Relaxed structures from a DFT study of interstitial C in BN (F-43m)

They can include metastable forms and reference structures, such as a clean host or a free molecule. Learned potentials proposed many of the starting structures, and made any amorphous part.

A periodic cell (B64CN64, charge +2), relaxed in r2SCAN:
129
Lattice="-7.2194 0 7.2194 0 7.2194 7.2194 -7.2194 7.2194 0" pbc="T T T"
B -3.609 3.619 0.013
B -3.61 1.815 1.819
B -5.401 3.591 1.822
B -3.611 5.427 1.816
B -9.038 7.217 1.819
B -5.405 7.214 1.813
N -2.71 2.723 2.71
N -4.512 4.522 2.707
N -6.33 6.327 2.686
N -8.115 8.134 2.687
B -3.611 0.006 3.614
B -5.402 1.816 3.61
B -1.816 1.815 3.612
B -7.212 3.619 3.613
B -3.61 3.622 3.612
B -0.009 3.618 3.61
B -9.027 5.419 3.62
B -5.407 5.427 3.609
B -1.815 5.427 3.614
B -7.222 7.231 3.61
B -5.419 9.031 3.615
N -4.51 2.724 4.511
N -6.313 4.54 4.501
N -2.708 4.522 4.512
N -8.124 6.331 4.505
N -4.51 6.333 4.508
N -9.931 8.128 4.507
N -6.318 8.127 4.504
N -8.126 9.924 4.504
B -5.405 0.008 5.407
B -3.607 1.816 5.405
B -7.172 1.931 5.354
B -9.025 3.642 5.415
B -1.82 3.589 5.402
B -5.394 3.665 5.397
B -10.824 5.421 5.418
B -7.217 5.441 5.412
B -3.608 5.428 5.408
B -9.026 7.231 5.415
B -5.414 7.23 5.417
B -1.813 7.208 5.408
B -7.223 9.021 5.413
B -3.611 9.031 5.422
B -5.41 10.809 5.412
B -7.232 12.546 5.355
N -6.295 2.785 6.296
N -8.125 4.541 6.314
N -4.5 4.54 6.313
N -9.935 6.332 6.316
N -6.315 6.333 6.315
N -2.687 6.324 6.331
N -11.75 8.139 6.322
N -8.125 8.127 6.315
N -4.505 8.129 6.318
N -9.936 9.925 6.312
N -6.315 9.919 6.314
N -8.135 11.692 6.306
C -7.214 0.644 7.225
B -5.352 1.934 7.176
B -3.612 3.618 7.216
B -7.218 3.676 7.221
B -9.029 5.441 7.224
B -5.409 5.441 7.219
B -10.831 7.233 7.218
B -7.219 7.231 7.222
B -3.608 7.231 7.223
B -9.029 9.022 7.218
B -5.412 9.023 7.225
B -7.22 10.793 7.222
B -9.09 12.539 7.217
B -5.353 12.548 7.234
B -7.235 13.712 7.239
B -9.084 1.926 7.272
N -8.143 2.782 8.143
N -9.937 4.538 8.127
N -6.314 4.543 8.125
N -11.751 6.327 8.11
N -8.124 6.333 8.124
N -4.504 6.332 8.124
N -9.935 8.127 8.122
N -6.314 8.129 8.125
N -2.688 8.133 8.116
N -13.531 8.329 8.109
N -8.127 9.918 8.125
N -4.503 9.925 8.128
N -11.721 9.962 8.12
N -9.954 11.701 8.125
N -6.306 11.694 8.135
N -8.198 13.338 8.194
B -5.413 3.644 9.028
B -9.044 3.663 9.049
B -7.222 5.441 9.031
B -3.618 5.418 9.028
B -9.024 7.23 9.027
B -5.413 7.231 9.028
B -10.827 9.033 9.021
B -7.216 9.023 9.03
B -9.032 10.808 9.034
B -7.268 1.93 9.087
B -7.213 12.541 9.093
N -8.126 4.54 9.939
N -9.931 6.333 9.93
N -6.315 6.332 9.935
N -11.745 8.132 9.913
N -8.121 8.128 9.935
N -4.507 8.128 9.931
N -9.932 9.922 9.933
N -6.311 9.925 9.936
N -13.539 9.958 9.936
N -11.731 11.743 9.931
N -9.928 13.542 9.928
N -8.126 11.703 9.954
B -5.416 5.42 10.826
B -10.829 7.226 10.832
B -7.217 7.233 10.832
B -9.018 9.033 10.83
B -10.83 10.834 10.832
N -9.911 8.132 11.747
N -6.321 8.138 11.748
N -11.727 9.923 11.729
N -8.118 9.96 11.723
N -13.536 11.705 11.709
N -9.93 11.743 11.733
N -11.736 13.543 11.736
N -8.11 6.325 11.75
N -8.103 8.32 13.537
N -9.934 9.957 13.541
N -11.71 11.706 13.535
N -13.483 13.359 13.48

A periodic cell (B64CN64, charge +4), relaxed in r2SCAN:
129
Lattice="-7.2194 0 7.2194 0 7.2194 7.2194 -7.2194 7.2194 0" pbc="T T T"
B -1.805 1.805 0.02
B -0.123 0.124 0.123
B -3.486 3.486 0.125
B -5.414 5.416 0.171
B -1.807 0.015 1.81
B -3.596 1.803 1.811
B -0.015 1.806 1.809
B -5.41 3.607 1.832
B -1.804 3.596 1.81
B -7.223 5.42 1.833
B -3.606 5.411 1.832
B -5.419 7.225 1.832
N -2.707 2.707 2.708
N -4.511 4.513 2.71
N -6.317 6.32 2.71
N -8.123 8.123 2.708
B -3.508 0.103 3.509
B -0.114 3.497 3.496
B -5.411 1.833 3.606
B -1.806 1.804 3.601
B -7.214 3.616 3.615
B -3.616 3.616 3.616
B -8.998 5.419 3.606
B -5.415 5.416 3.622
B -1.832 5.412 3.607
B -7.215 7.215 3.617
B -3.614 7.215 3.616
B -5.418 8.999 3.606
N -4.511 2.712 4.511
N -6.317 4.514 4.512
N -2.711 4.512 4.51
N -8.119 6.318 4.51
N -4.513 6.317 4.512
N -9.93 8.119 4.508
N -6.317 8.119 4.51
N -8.117 9.932 4.508
B -5.42 0.18 5.418
B -7.224 1.834 5.42
B -3.605 1.831 5.412
B -8.997 3.605 5.42
B -5.414 3.622 5.415
B -1.83 3.607 5.412
B -10.651 5.411 5.418
B -7.209 5.416 5.416
B -3.62 5.416 5.415
B -0.174 5.42 5.416
B -8.998 7.225 5.412
B -5.415 7.21 5.416
B -1.833 7.224 5.42
B -7.223 8.998 5.412
B -3.605 8.998 5.42
B -5.41 10.656 5.417
N -6.319 2.713 6.318
N -8.118 4.511 6.317
N -4.513 4.514 6.315
N -9.906 6.321 6.321
N -6.316 6.317 6.315
N -2.712 6.32 6.318
N -11.729 8.143 6.321
N -8.122 8.123 6.312
N -4.51 8.119 6.318
N -9.927 9.929 6.311
N -6.32 9.909 6.319
N -8.14 11.73 6.32
B -5.42 1.833 7.225
B -7.214 3.616 7.216
B -3.614 3.616 7.215
B -8.997 5.411 7.225
B -5.414 5.416 7.21
B -1.83 5.42 7.224
B -10.82 7.23 7.23
B -7.214 7.216 7.215
B -3.615 7.215 7.217
B -9.024 9.026 7.218
B -5.41 8.999 7.224
B -7.227 10.821 7.23
N -8.123 2.708 8.124
N -9.929 4.507 8.119
N -6.318 4.512 8.117
N -11.727 6.322 8.139
N -8.122 6.313 8.12
N -4.511 6.319 8.118
N -13.542 8.12 8.118
N -9.928 8.122 8.12
N -6.312 8.124 8.12
N -2.708 8.123 8.124
N -11.736 9.928 8.12
N -8.12 9.929 8.119
N -4.507 9.93 8.118
N -9.926 11.738 8.12
N -6.32 11.73 8.139
N -8.118 13.542 8.118
B -5.418 3.605 8.998
B -7.225 5.412 8.998
B -3.604 5.419 8.998
B -9.025 7.219 9.025
B -5.411 7.227 8.997
B -10.831 9.025 9.024
B -7.218 9.026 9.024
B -9.024 10.832 9.024
N -8.119 4.509 9.929
N -9.927 6.313 9.926
N -6.322 6.323 9.904
N -11.736 8.122 9.926
N -8.121 8.122 9.926
N -4.509 8.119 9.93
N -13.541 9.931 9.929
N -9.928 9.928 9.926
N -6.312 9.929 9.925
N -11.727 11.727 9.904
N -8.121 11.737 9.925
N -9.93 13.541 9.929
B -5.416 5.415 10.647
B -7.23 7.231 10.819
B -9.024 9.025 10.831
B -10.818 10.819 10.819
N -8.141 6.324 11.726
N -9.926 8.123 11.736
N -6.323 8.143 11.726
N -11.726 9.909 11.726
N -8.122 9.928 11.735
N -9.906 11.726 11.726
N -13.464 11.806 11.799
N -11.795 13.474 11.792
C -12.631 12.639 12.621
N -8.12 8.12 13.54
N -9.929 9.929 13.542
N -11.805 11.811 13.457
N -13.46 13.464 13.457

A periodic cell (B64CN64), relaxed in r2SCAN:
129
Lattice="-7.2194 0 7.2194 0 7.2194 7.2194 -7.2194 7.2194 0" pbc="T T T"
B -1.802 1.8 0.024
B -3.605 3.604 0.028
B -5.418 5.421 0.029
B -7.223 7.226 0.022
B -3.609 1.795 1.822
B -0.001 1.814 1.814
B -5.415 3.606 1.825
B -1.806 3.607 1.822
B -7.218 5.419 1.822
B -3.609 5.419 1.825
B -9.022 7.213 1.815
B -5.415 7.232 1.822
N -2.709 2.701 2.72
N -4.512 4.513 2.72
N -6.315 6.325 2.72
N -8.121 8.124 2.717
B -5.414 1.794 3.623
B -7.217 3.607 3.625
B -3.61 3.607 3.621
B -9.011 5.408 3.634
B -5.414 5.419 3.621
B -1.807 5.419 3.625
B -7.217 7.228 3.621
B -3.609 7.231 3.624
B -9.026 9.017 3.622
B -7.233 10.839 3.637
N -4.511 2.7 4.517
N -6.317 4.514 4.519
N -2.708 4.511 4.519
N -8.119 6.326 4.52
N -4.513 6.325 4.517
N -9.927 8.106 4.516
N -6.317 8.139 4.516
N -8.125 9.919 4.521
B -7.219 1.799 5.422
B -5.417 3.605 5.418
B -7.221 5.421 5.42
B -3.606 5.421 5.417
B -9.022 7.221 5.433
B -5.415 7.233 5.416
B -1.804 7.226 5.421
B -10.828 9.012 5.417
B -7.222 9.023 5.433
B -9.023 10.825 5.421
B -8.984 3.614 5.471
B -10.806 5.425 5.482
B -12.639 7.234 5.457
B -3.605 9.011 5.456
B -5.437 10.818 5.484
B -7.261 12.633 5.472
N -6.325 2.7 6.31
N -8.117 4.516 6.332
N -4.511 4.513 6.309
N -6.322 6.331 6.306
N -2.698 6.326 6.309
N -11.731 8.118 6.327
N -8.123 8.123 6.333
N -4.513 8.129 6.326
N -9.921 9.915 6.306
N -8.125 11.728 6.334
N -9.917 6.33 6.357
N -6.327 9.914 6.357
B -5.418 1.785 7.202
B -7.25 3.613 7.197
B -3.593 3.597 7.19
B -9.018 5.419 7.247
B -5.429 5.43 7.188
B -10.827 7.231 7.248
B -7.219 7.219 7.235
B -3.606 7.243 7.199
B -9.025 9.026 7.236
B -5.416 9.014 7.248
B -7.225 10.825 7.248
B -8.992 12.632 7.197
N -6.396 4.513 8.039
N -9.847 11.732 8.04
N -8.126 2.708 8.131
N -9.925 4.514 8.142
N -11.731 6.325 8.144
N -8.122 6.323 8.142
N -4.498 6.365 8.051
N -13.538 8.127 8.133
N -9.928 8.137 8.145
N -6.315 8.107 8.144
N -2.706 8.118 8.133
N -11.743 9.886 8.056
N -8.121 9.921 8.143
N -4.512 9.92 8.143
N -6.318 11.732 8.143
N -8.117 13.538 8.132
B -5.5 3.6 8.831
B -3.524 5.428 8.829
B -7.223 5.405 9.034
B -9.025 7.228 9.043
B -5.399 7.192 9.041
B -7.217 9.017 9.043
B -10.844 9.052 9.042
B -9.02 10.84 9.034
N -11.741 11.747 9.294
N -8.126 4.512 9.942
N -9.928 6.325 9.942
N -11.731 8.14 9.941
N -8.121 8.123 9.944
N -4.511 8.104 9.94
N -6.316 9.921 9.942
N -13.524 9.968 9.925
N -8.118 11.733 9.941
N -9.939 13.5 9.922
N -6.31 6.283 9.962
N -9.932 9.959 9.961
C -11.731 11.729 10.555
B -7.221 7.212 10.842
B -12.622 9.047 10.84
B -9.02 9.031 10.842
B -10.841 14.417 10.841
B -10.703 10.806 11.055
B -12.759 12.654 11.064
N -8.128 6.321 11.748
N -9.925 8.131 11.745
N -6.317 8.114 11.744
N -8.115 9.924 11.749
N -11.733 9.897 11.814
N -9.835 11.739 11.848
N -11.73 13.565 11.816
N -13.629 11.724 11.854
N -8.122 8.124 13.549
N -9.916 9.921 13.567
N -11.731 11.732 13.571
N -13.546 13.542 13.569

A periodic cell (B64CN64, charge -2), relaxed in r2SCAN:
129
Lattice="-7.2194 0 7.2194 0 7.2194 7.2194 -7.2194 7.2194 0" pbc="T T T"
B -0.034 1.685 1.707
B -5.407 3.62 1.811
B -1.865 3.605 1.766
B -7.211 5.42 1.808
N -2.729 2.696 2.702
N -4.506 4.521 2.715
N -6.31 6.32 2.713
N -8.151 8.075 2.687
B -0.228 3.348 3.382
B -5.402 1.817 3.629
B -7.211 3.62 3.627
B -3.609 3.612 3.621
B -9.01 5.428 3.626
B -5.411 5.422 3.623
B -1.821 5.403 3.61
B -7.222 7.217 3.613
B -10.772 7.271 3.631
B -9.039 9.003 3.611
B -5.46 9.011 3.582
N -4.503 2.718 4.53
N -6.309 4.52 4.531
N -2.717 4.514 4.525
N -8.107 6.324 4.531
N -4.514 6.321 4.524
N -9.896 8.146 4.522
N -6.321 8.113 4.525
N -8.167 9.889 4.511
B -7.204 1.818 5.438
B -9.01 3.624 5.438
B -5.408 3.616 5.449
B -7.209 5.42 5.444
B -3.616 5.412 5.437
B -8.996 7.242 5.435
B -5.417 7.222 5.432
B -10.803 9.043 5.439
B -7.203 9.046 5.412
B -9.011 10.836 5.416
B -10.777 5.458 5.453
B -12.589 7.263 5.45
N -6.305 2.721 6.347
N -8.105 4.521 6.346
N -4.516 4.513 6.348
N -9.883 6.345 6.347
N -6.31 6.317 6.347
N -2.709 6.318 6.319
N -11.7 8.145 6.335
N -8.097 8.139 6.332
N -4.513 8.13 6.318
N -9.898 9.942 6.321
N -6.3 9.95 6.32
N -8.111 11.744 6.315
B -10.81 3.63 7.233
B -12.606 5.439 7.238
B -9.005 5.431 7.245
B -14.416 7.212 7.209
B -10.8 7.247 7.243
B -7.209 7.231 7.243
B -3.614 7.22 7.223
B -9.009 9.039 7.234
B -5.415 9.041 7.217
B -7.207 10.847 7.21
B -9.017 12.625 7.218
B -7.203 3.61 7.276
B -5.418 5.397 7.285
B -12.589 9.052 7.26
B -10.838 10.806 7.264
N -8.151 2.68 8.092
N -9.937 4.519 8.111
N -11.711 6.335 8.138
N -8.117 6.34 8.149
N -4.505 6.326 8.138
N -13.532 8.076 8.076
N -9.895 8.129 8.142
N -6.306 8.142 8.13
N -2.714 8.117 8.117
N -11.667 9.885 8.101
N -8.107 9.944 8.131
N -4.509 9.937 8.124
N -9.91 11.739 8.127
N -6.303 11.745 8.127
N -8.115 13.529 8.115
N -6.346 4.534 8.201
B -10.821 5.429 9.032
B -12.626 7.229 9.023
B -9.014 7.237 9.042
B -5.412 7.237 9.042
B -7.213 9.039 9.036
B -3.616 9.026 9.024
B -10.838 9.058 9.017
B -9.02 10.841 9.035
B -10.801 12.641 9.039
B -9.028 14.42 9.022
B -7.24 5.42 9.074
B -12.901 11.056 9.54
N -13.655 9.664 9.795
N -8.276 4.488 9.855
N -9.932 6.333 9.938
N -11.729 8.122 9.929
N -8.114 8.145 9.943
N -4.497 8.142 9.936
N -9.913 9.947 9.941
N -6.307 9.94 9.939
N -8.108 11.742 9.939
N -9.902 13.553 9.933
N -6.294 6.38 9.953
N -11.624 11.833 9.982
B -10.833 7.235 10.833
B -7.204 7.234 10.848
B -9.022 9.043 10.837
B -10.815 10.866 10.85
N -13.572 11.299 10.807
B -12.481 12.825 10.933
N -8.127 6.328 11.726
N -9.927 8.132 11.732
N -11.727 9.944 11.731
N -8.11 9.94 11.749
N -6.3 8.143 11.755
N -9.896 11.754 11.763
N -11.603 13.672 11.783
C -13.287 11.991 11.909
B -9.024 7.219 12.624
B -10.839 9.042 12.619
B -12.549 10.907 12.703
B -14.395 12.695 12.655
N -8.121 8.119 13.527
N -9.927 9.931 13.532
N -11.653 11.764 13.605
N -13.508 13.58 13.573
B -9.034 9.02 14.421

A periodic cell (B64CN64, charge -1, atomic moments summing to 0.6 μB), relaxed in r2SCAN:
129
Lattice="-7.2194 0 7.2194 0 7.2194 7.2194 -7.2194 7.2194 0" pbc="T T T"
B -1.803 1.802 0.027
B -3.605 3.606 0.027
B -5.419 5.42 0.028
B -7.221 7.224 0.026
B -3.608 1.796 1.823
B -5.417 3.607 1.824
B -1.794 3.608 1.824
B -7.229 5.417 1.824
B -3.606 5.418 1.824
B -9.034 7.209 1.824
B -5.416 7.231 1.823
N -2.705 2.706 2.72
N -4.512 4.513 2.722
N -6.319 6.321 2.72
N -8.121 8.122 2.72
B -5.416 1.795 3.624
B -7.229 3.608 3.623
B -3.606 3.607 3.622
B -5.418 5.419 3.622
B -1.795 5.418 3.623
B -7.222 7.224 3.623
B -3.607 7.23 3.624
B -9.021 9.021 3.623
N -4.512 2.704 4.517
N -6.321 4.512 4.517
N -2.703 4.513 4.517
N -8.129 6.323 4.52
N -4.512 6.322 4.517
N -9.923 8.114 4.517
N -6.32 8.131 4.517
N -8.115 9.922 4.52
B -7.221 1.801 5.42
B -5.419 3.606 5.42
B -7.227 5.419 5.418
B -3.605 5.42 5.42
B -9.024 7.221 5.432
B -5.418 7.229 5.418
B -10.825 9.016 5.418
B -7.219 9.024 5.432
B -9.016 10.827 5.418
B -8.996 3.615 5.468
B -10.814 5.429 5.473
B -12.63 7.248 5.468
B -3.614 8.998 5.467
B -5.429 10.816 5.473
B -7.248 12.631 5.468
N -6.327 2.699 6.309
N -8.12 4.516 6.331
N -4.512 4.513 6.308
N -6.329 6.33 6.302
N -2.697 6.327 6.309
N -11.727 8.123 6.331
N -8.122 8.123 6.332
N -4.516 8.123 6.331
N -9.915 9.916 6.303
N -8.123 11.729 6.332
N -9.915 6.329 6.358
N -6.328 9.916 6.358
B -7.246 3.615 7.199
B -9.016 5.419 7.247
B -5.431 5.432 7.191
B -10.825 7.229 7.247
B -7.219 7.221 7.235
B -3.614 7.248 7.197
B -12.63 8.998 7.198
B -9.025 9.024 7.234
B -5.418 9.017 7.247
B -10.812 10.814 7.193
B -7.227 10.826 7.247
B -8.997 12.631 7.199
N -6.39 4.509 8.034
N -4.507 6.392 8.033
N -11.736 9.855 8.034
N -9.853 11.737 8.036
N -8.121 2.706 8.133
N -9.922 4.512 8.146
N -11.731 6.322 8.145
N -8.117 6.323 8.14
N -13.539 8.125 8.135
N -9.923 8.129 8.143
N -6.32 8.116 8.143
N -2.706 8.12 8.135
N -8.127 9.922 8.141
N -4.512 9.923 8.145
N -6.321 11.733 8.145
N -8.122 13.54 8.133
B -5.441 3.586 8.821
B -3.584 5.443 8.821
B -7.2 5.402 9.034
B -9.021 7.224 9.043
B -5.4 7.198 9.037
B -14.429 9.037 9.043
B -10.844 9.047 9.037
B -7.222 9.021 9.043
B -9.043 10.843 9.035
N -11.735 11.738 9.25
N -8.112 4.513 9.941
N -9.925 6.32 9.943
N -11.731 8.132 9.941
N -8.122 8.123 9.942
N -4.512 8.113 9.941
N -6.318 9.925 9.943
N -13.507 9.96 9.924
N -8.132 11.732 9.941
N -9.956 13.506 9.923
N -6.297 6.295 9.96
N -9.946 9.949 9.959
C -11.731 11.73 10.556
B -7.212 7.212 10.837
B -12.617 9.045 10.85
B -9.03 9.033 10.837
B -10.846 14.419 10.85
B -14.422 10.845 10.852
B -9.041 12.619 10.852
B -10.772 10.774 11.062
B -12.689 12.688 11.064
N -8.121 6.321 11.748
N -9.923 8.125 11.747
N -6.319 8.12 11.746
N -8.122 9.924 11.748
N -11.727 9.855 11.847
N -13.609 11.736 11.848
N -9.853 11.729 11.847
N -11.735 13.608 11.848
B -9.021 7.224 12.639
N -8.122 8.123 13.551
N -9.917 9.919 13.573
N -11.731 11.732 13.573
N -13.545 13.545 13.573

A periodic cell (B64CN64, charge +1, atomic moments summing to 0.8 μB), relaxed in r2SCAN:
129
Lattice="-7.2194 0 7.2194 0 7.2194 7.2194 -7.2194 7.2194 0" pbc="T T T"
B -1.801 1.8 0.024
B -3.605 3.606 0.03
B -5.419 5.42 0.031
B -7.223 7.226 0.023
B -3.607 1.807 1.821
B -5.415 3.61 1.825
B -1.806 3.608 1.822
B -7.217 5.418 1.822
B -3.609 5.415 1.825
B -9.018 7.224 1.81
B -5.416 7.219 1.821
B -7.225 9.021 1.811
N -2.705 2.705 2.722
N -4.512 4.513 2.721
N -6.319 6.321 2.722
N -8.121 8.122 2.716
B -3.621 0.004 3.626
B -5.416 1.807 3.625
B -7.218 3.608 3.625
B -3.609 3.611 3.621
B -0.008 3.62 3.629
B -9.017 5.406 3.628
B -5.415 5.415 3.621
B -1.806 5.418 3.625
B -7.221 7.223 3.622
B -3.607 7.219 3.626
B -9.023 9.023 3.622
B -5.403 9.021 3.626
N -4.51 2.705 4.521
N -6.321 4.514 4.521
N -2.703 4.511 4.521
N -8.127 6.321 4.518
N -4.514 6.322 4.52
N -9.925 8.114 4.516
N -6.317 8.131 4.516
N -8.116 9.924 4.518
B -7.222 1.8 5.424
B -5.418 3.607 5.416
B -7.225 5.417 5.42
B -3.606 5.42 5.415
B -9.023 7.222 5.431
B -5.416 7.227 5.418
B -1.802 7.225 5.424
B -10.827 9.018 5.418
B -7.22 9.023 5.431
B -9.018 10.828 5.419
B -8.996 3.603 5.465
B -10.813 5.43 5.485
B -12.642 7.248 5.466
B -3.601 8.998 5.466
B -5.43 10.815 5.484
B -7.248 12.642 5.465
N -6.325 2.701 6.313
N -8.121 4.512 6.33
N -4.512 4.513 6.313
N -6.325 6.327 6.309
N -2.699 6.325 6.313
N -11.731 8.123 6.33
N -8.122 8.123 6.332
N -4.512 8.123 6.33
N -9.918 9.918 6.308
N -8.122 11.733 6.331
N -9.918 6.327 6.354
N -6.326 9.918 6.353
B -5.421 1.778 7.199
B -7.246 3.605 7.201
B -3.594 3.596 7.182
B -9.018 5.417 7.246
B -5.43 5.43 7.182
B -10.827 7.227 7.247
B -7.22 7.222 7.236
B -3.603 7.247 7.199
B -9.024 9.023 7.235
B -5.416 9.019 7.246
B -7.226 10.828 7.246
B -8.996 12.641 7.201
N -8.123 2.708 8.132
N -9.922 4.514 8.141
N -6.369 4.511 8.063
N -11.729 6.321 8.141
N -8.117 6.32 8.143
N -4.509 6.369 8.062
N -13.537 8.124 8.134
N -9.926 8.13 8.145
N -6.317 8.116 8.145
N -2.707 8.121 8.134
N -11.734 9.876 8.062
N -8.127 9.925 8.143
N -4.514 9.924 8.141
N -9.874 11.735 8.063
N -6.321 11.731 8.14
N -8.119 13.538 8.132
B -5.504 3.522 8.827
B -3.52 5.504 8.827
B -7.224 5.408 9.039
B -9.022 7.223 9.044
B -5.406 7.221 9.041
B -10.838 9.024 9.041
B -7.221 9.022 9.044
B -9.019 10.837 9.04
N -11.732 11.733 9.299
N -8.119 4.513 9.941
N -9.924 6.32 9.941
N -11.731 8.125 9.941
N -8.122 8.123 9.947
N -4.512 8.12 9.941
N -6.319 9.925 9.94
N -13.516 9.951 9.925
N -8.124 11.733 9.941
N -9.947 13.515 9.925
N -6.305 6.303 9.96
N -9.938 9.941 9.96
C -11.731 11.732 10.53
B -7.226 7.225 10.849
B -9.017 9.021 10.85
B -10.73 10.734 11.047
B -12.733 12.73 11.048
N -8.124 6.319 11.749
N -9.925 8.124 11.748
N -6.317 8.121 11.747
N -8.119 9.926 11.75
N -11.735 9.877 11.819
N -13.589 11.729 11.82
N -9.873 11.736 11.819
N -11.728 13.588 11.82
N -8.122 8.123 13.55
N -9.918 9.92 13.568
N -11.732 11.732 13.568
N -13.545 13.544 13.567

A periodic cell (B64CN64, charge +3, atomic moments summing to 0.7 μB), relaxed in r2SCAN:
129
Lattice="-7.2194 0 7.2194 0 7.2194 7.2194 -7.2194 7.2194 0" pbc="T T T"
B -1.802 1.809 0.014
B -0.08 0.068 0.08
B -3.546 3.535 0.077
B -5.399 5.438 0.238
B -1.809 0.013 1.81
B -3.599 1.803 1.81
B -0.012 1.808 1.803
B -5.407 3.598 1.838
B -1.804 3.6 1.803
B -7.232 5.423 1.839
B -3.594 5.411 1.833
B -5.42 7.237 1.833
N -2.703 2.712 2.703
N -4.508 4.513 2.709
N -6.317 6.323 2.709
N -8.118 8.127 2.703
B -0.08 3.531 3.543
B -3.575 0.037 3.574
B -5.404 1.822 3.6
B -1.81 1.801 3.601
B -7.215 3.615 3.615
B -3.612 3.611 3.613
B -9.009 5.426 3.599
B -5.415 5.416 3.619
B -1.832 5.411 3.596
B -7.22 7.218 3.614
B -3.612 7.217 3.613
B -5.419 8.998 3.595
N -4.507 2.712 4.507
N -6.315 4.515 4.51
N -2.71 4.513 4.508
N -8.119 6.322 4.507
N -4.512 6.319 4.51
N -9.913 8.136 4.501
N -6.317 8.12 4.508
N -8.118 9.931 4.512
B -5.35 0.084 5.35
B -10.746 5.48 5.349
B -7.21 1.821 5.413
B -3.597 1.821 5.405
B -9.01 3.62 5.413
B -5.411 3.617 5.413
B -1.836 3.599 5.409
B -7.213 5.419 5.413
B -3.619 5.416 5.415
B -0.234 5.438 5.396
B -9.008 7.233 5.405
B -5.414 7.212 5.415
B -1.833 7.236 5.42
B -7.231 8.993 5.409
B -3.594 8.997 5.42
B -5.391 10.594 5.395
N -6.314 2.711 6.314
N -8.119 4.515 6.313
N -4.51 4.515 6.314
N -9.916 6.328 6.308
N -6.315 6.319 6.314
N -2.711 6.322 6.317
N -11.721 8.133 6.308
N -8.12 8.123 6.313
N -4.508 8.12 6.317
N -9.927 9.93 6.312
N -6.315 9.898 6.315
N -8.151 11.734 6.316
B -5.412 1.82 7.21
B -7.213 3.618 7.214
B -3.614 3.615 7.217
B -9.01 5.418 7.21
B -5.412 5.418 7.214
B -1.837 5.423 7.233
B -10.81 7.239 7.209
B -7.215 7.216 7.217
B -3.612 7.218 7.221
B -9.023 9.027 7.215
B -5.407 8.992 7.233
B -7.227 10.822 7.228
N -8.119 2.712 8.119
N -9.933 4.514 8.114
N -6.314 4.516 8.119
N -11.714 6.336 8.15
N -8.121 6.315 8.119
N -4.508 6.322 8.117
N -13.536 8.117 8.114
N -9.923 8.126 8.117
N -6.313 8.122 8.12
N -2.704 8.127 8.117
N -11.735 9.929 8.119
N -8.117 9.933 8.115
N -4.513 9.931 8.117
N -9.927 11.737 8.12
N -6.317 11.734 8.15
N -8.118 13.537 8.118
B -5.412 3.62 9.011
B -7.21 5.418 9.011
B -3.599 5.426 9.011
B -9.018 7.223 9.019
B -5.404 7.231 9.01
B -10.827 9.031 9.018
B -7.214 9.027 9.023
B -9.023 10.835 9.023
N -8.114 4.513 9.933
N -9.924 6.318 9.923
N -6.309 6.327 9.916
N -11.731 8.125 9.923
N -8.117 8.126 9.922
N -4.503 8.138 9.912
N -13.537 9.935 9.933
N -9.924 9.932 9.922
N -6.313 9.93 9.926
N -11.723 11.74 9.916
N -8.12 11.736 9.925
N -9.912 13.547 9.911
B -5.348 5.482 10.75
B -7.208 7.239 10.81
B -9.018 9.032 10.826
B -10.81 10.841 10.81
N -8.151 6.337 11.712
N -9.923 8.126 11.73
N -6.31 8.133 11.72
N -11.712 9.898 11.711
N -8.12 9.929 11.733
N -9.916 11.739 11.72
N -11.683 13.585 11.685
N -13.464 11.806 11.76
C -13.003 12.261 13.009
N -8.115 8.116 13.534
N -9.934 9.934 13.534
N -11.751 11.801 13.463
N -13.465 13.513 13.465
